Relaxed structures: InAl2P2As

A uniaxial stress strained InAl2P2As along [110]. Positive strain is tensile. Indices refer to the conventional cell of the ordered crystal (I-4m2). The atoms and the rest of the lattice relaxed, so that the only stress is the imposed one.

InAl2P2As (I-4m2), relaxed in r2SCAN (VASP):
{"group": "I-4m2", "cell": {"a": 4.012, "c": 17.066}, "sites": [["Al", "4e", 0, 0, 0.333], ["As", "2d", 0, 0.5, 0.75], ["In", "2a", 0, 0, 0], ["P", "4f", 0, 0.5, 0.091]]}

InAl2P2As (I-4m2), -1.2% uniaxial strain along [110], relaxed in r2SCAN (VASP):
{"group": "F222", "cell": {"a": 5.606, "b": 5.698, "c": 17.136}, "sites": [["Al", "8g", 0, 0, 0.333], ["As", "4d", 0.25, 0.25, 0.75], ["In", "4a", 0, 0, 0], ["P", "8h", 0.25, 0.25, 0.091]]}

InAl2P2As (I-4m2), -1.2% uniaxial strain along [110], relaxed in PBEsol (VASP):
{"group": "F222", "cell": {"a": 5.603, "b": 5.694, "c": 17.096}, "sites": [["Al", "8g", 0, 0, 0.3333], ["As", "4d", 0.25, 0.25, 0.75], ["In", "4a", 0, 0, 0], ["P", "8h", 0.25, 0.25, 0.0905]]}

InAl2P2As (I-4m2), -2.4% uniaxial strain along [110], relaxed in r2SCAN (VASP):
{"group": "F222", "cell": {"a": 5.538, "b": 5.721, "c": 17.209}, "sites": [["Al", "8g", 0, 0, 0.333], ["As", "4d", 0.25, 0.25, 0.75], ["In", "4a", 0, 0, 0], ["P", "8h", 0.25, 0.25, 0.091]]}

InAl2P2As (I-4m2), -2.4% uniaxial strain along [110], relaxed in PBEsol (VASP):
{"group": "F222", "cell": {"a": 5.535, "b": 5.719, "c": 17.171}, "sites": [["Al", "8g", 0, 0, 0.3333], ["As", "4d", 0.25, 0.25, 0.75], ["In", "4a", 0, 0, 0], ["P", "8h", 0.25, 0.25, 0.0905]]}

InAl2P2As (I-4m2), -3.6% uniaxial strain along [110], relaxed in r2SCAN (VASP):
{"group": "F222", "cell": {"a": 5.47, "b": 5.746, "c": 17.283}, "sites": [["Al", "8g", 0, 0, 0.333], ["As", "4d", 0.25, 0.25, 0.75], ["In", "4a", 0, 0, 0], ["P", "8h", 0.25, 0.25, 0.091]]}

InAl2P2As (I-4m2), -3.6% uniaxial strain along [110], relaxed in PBEsol (VASP):
{"group": "F222", "cell": {"a": 5.467, "b": 5.744, "c": 17.247}, "sites": [["Al", "8g", 0, 0, 0.3333], ["As", "4d", 0.25, 0.25, 0.75], ["In", "4a", 0, 0, 0], ["P", "8h", 0.25, 0.25, 0.0904]]}

InAl2P2As (I-4m2), -3.6% uniaxial strain along [110], other dimensions held, relaxed in r2SCAN (VASP):
{"group": "F222", "cell": {"a": 5.47, "b": 5.674, "c": 17.066}, "sites": [["Al", "8g", 0, 0, 0.333], ["As", "4d", 0.25, 0.25, 0.75], ["In", "4a", 0, 0, 0], ["P", "8h", 0.25, 0.25, 0.0911]]}

InAl2P2As (I-4m2), -3.6% uniaxial strain along [110], other dimensions held, relaxed in PBEsol (VASP):
{"group": "F222", "cell": {"a": 5.467, "b": 5.671, "c": 17.024}, "sites": [["Al", "8g", 0, 0, 0.3333], ["As", "4d", 0.25, 0.25, 0.75], ["In", "4a", 0, 0, 0], ["P", "8h", 0.25, 0.25, 0.0906]]}
